Relaxed structures: In2SeS

In In2SeS, every In atom was replaced by Al, Sc or Ga. Each began in the structure of In2SeS, and the atoms and the lattice relaxed within its symmetry.

In2SeS (R3m), relaxed in PBEsol (VASP):
{"group": "R3m", "cell": {"a": 3.885, "c": 22.185}, "sites": [["In", "3a", 0, 0, 0.0024], ["In", "3a", 0, 0, 0.1676], ["S", "3a", 0, 0, 0.7702], ["Se", "3a", 0, 0, 0.5741]]}

In2SeS (R3m), relaxed in LDA (Quantum ESPRESSO):
{"group": "R3m", "cell": {"a": 3.844, "c": 21.73}, "sites": [["In", "3a", 0, 0, 0.0029], ["In", "3a", 0, 0, 0.1678], ["S", "3a", 0, 0, 0.7683], ["Se", "3a", 0, 0, 0.5753]]}

In2SeS (R3m), relaxed in SCAN+rVV10 (VASP):
{"group": "R3m", "cell": {"a": 3.89, "c": 23.119}, "sites": [["In", "3a", 0, 0, 0.1672], ["In", "3a", 0, 0, 0.9951], ["S", "3a", 0, 0, 0.7774], ["Se", "3a", 0, 0, 0.5747]]}

Al2SeS (R3m), unstable to distortion according to a learned potential, relaxed in PBEsol (VASP):
{"group": "R3m", "cell": {"a": 3.53, "c": 21.324}, "sites": [["Al", "3a", 0, 0, 0.1663], ["Al", "3a", 0, 0, 0.9974], ["S", "3a", 0, 0, 0.775], ["Se", "3a", 0, 0, 0.5755]]}

Al2SeS (R3m), unstable to distortion according to a learned potential, relaxed in LDA (Quantum ESPRESSO):
{"group": "R3m", "cell": {"a": 3.512, "c": 20.86}, "sites": [["Al", "3a", 0, 0, 0.1665], ["Al", "3a", 0, 0, 0.9997], ["S", "3a", 0, 0, 0.7727], ["Se", "3a", 0, 0, 0.5755]]}

Al2SeS (R3m), unstable to distortion according to a learned potential, relaxed in SCAN+rVV10 (VASP) (doubtful: it relaxed to a cell whose proportions differ from the given one's by over 8%):
{"group": "R3m", "cell": {"a": 3.528, "c": 24.069}, "sites": [["Al", "3a", 0, 0, 0.1682], ["Al", "3a", 0, 0, 0.9818], ["S", "3a", 0, 0, 0.789], ["Se", "3a", 0, 0, 0.5753]]}

Sc2SeS (R3m), relaxed in PBEsol (VASP):
{"group": "R3m", "cell": {"a": 3.621, "c": 19.661}, "sites": [["S", "3a", 0, 0, 0.2452], ["Sc", "3a", 0, 0, 0.8301], ["Sc", "3a", 0, 0, 0.996], ["Se", "3a", 0, 0, 0.4144]]}

Sc2SeS (R3m), relaxed in LDA (Quantum ESPRESSO):
{"group": "R3m", "cell": {"a": 3.583, "c": 19.441}, "sites": [["S", "3a", 0, 0, 0.2452], ["Sc", "3a", 0, 0, 0.8301], ["Sc", "3a", 0, 0, 0.996], ["Se", "3a", 0, 0, 0.4143]]}

Sc2SeS (R3m), relaxed in SCAN+rVV10 (VASP):
{"group": "R3m", "cell": {"a": 3.655, "c": 19.831}, "sites": [["S", "3a", 0, 0, 0.2447], ["Sc", "3a", 0, 0, 0.8301], ["Sc", "3a", 0, 0, 0.9959], ["Se", "3a", 0, 0, 0.415]]}

Ga2SeS (R3m), unstable to distortion according to a learned potential, relaxed in PBEsol (VASP):
{"group": "R3m", "cell": {"a": 3.65, "c": 20.145}, "sites": [["Ga", "3a", 0, 0, 0.0027], ["Ga", "3a", 0, 0, 0.1678], ["S", "3a", 0, 0, 0.766], ["Se", "3a", 0, 0, 0.5777]]}

Ga2SeS (R3m), unstable to distortion according to a learned potential, relaxed in LDA (Quantum ESPRESSO):
{"group": "R3m", "cell": {"a": 3.61, "c": 19.791}, "sites": [["Ga", "3a", 0, 0, 0.8322], ["Ga", "3a", 0, 0, 0.9975], ["S", "3a", 0, 0, 0.2358], ["Se", "3a", 0, 0, 0.4201]]}

Ga2SeS (R3m), unstable to distortion according to a learned potential, relaxed in SCAN+rVV10 (VASP) (doubtful: it relaxed to a cell whose proportions differ from the given one's by over 8%):
{"group": "R3m", "cell": {"a": 3.647, "c": 21.98}, "sites": [["Ga", "3a", 0, 0, 0.1662], ["Ga", "3a", 0, 0, 0.9908], ["S", "3a", 0, 0, 0.7801], ["Se", "3a", 0, 0, 0.5771]]}

Al2SeS (R3m), held on the lattice of In2SeS, relaxed in PBEsol (VASP):
{"group": "R3m", "cell": {"a": 3.885, "c": 22.171}, "sites": [["Al", "3a", 0, 0, 0.0154], ["Al", "3a", 0, 0, 0.8337], ["S", "3a", 0, 0, 0.2126], ["Se", "3a", 0, 0, 0.4239]]}

Al2SeS (R3m), held on the lattice of In2SeS, relaxed in LDA (Quantum ESPRESSO):
{"group": "R3m", "cell": {"a": 3.844, "c": 21.726}, "sites": [["Al", "3a", 0, 0, 0.0134], ["Al", "3a", 0, 0, 0.8341], ["S", "3a", 0, 0, 0.2147], ["Se", "3a", 0, 0, 0.4235]]}

Al2SeS (R3m), held on the lattice of In2SeS, relaxed in SCAN+rVV10 (VASP):
{"group": "R3m", "cell": {"a": 3.891, "c": 23.132}, "sites": [["Al", "3a", 0, 0, 0.1669], ["Al", "3a", 0, 0, 0.9802], ["S", "3a", 0, 0, 0.7917], ["Se", "3a", 0, 0, 0.5755]]}
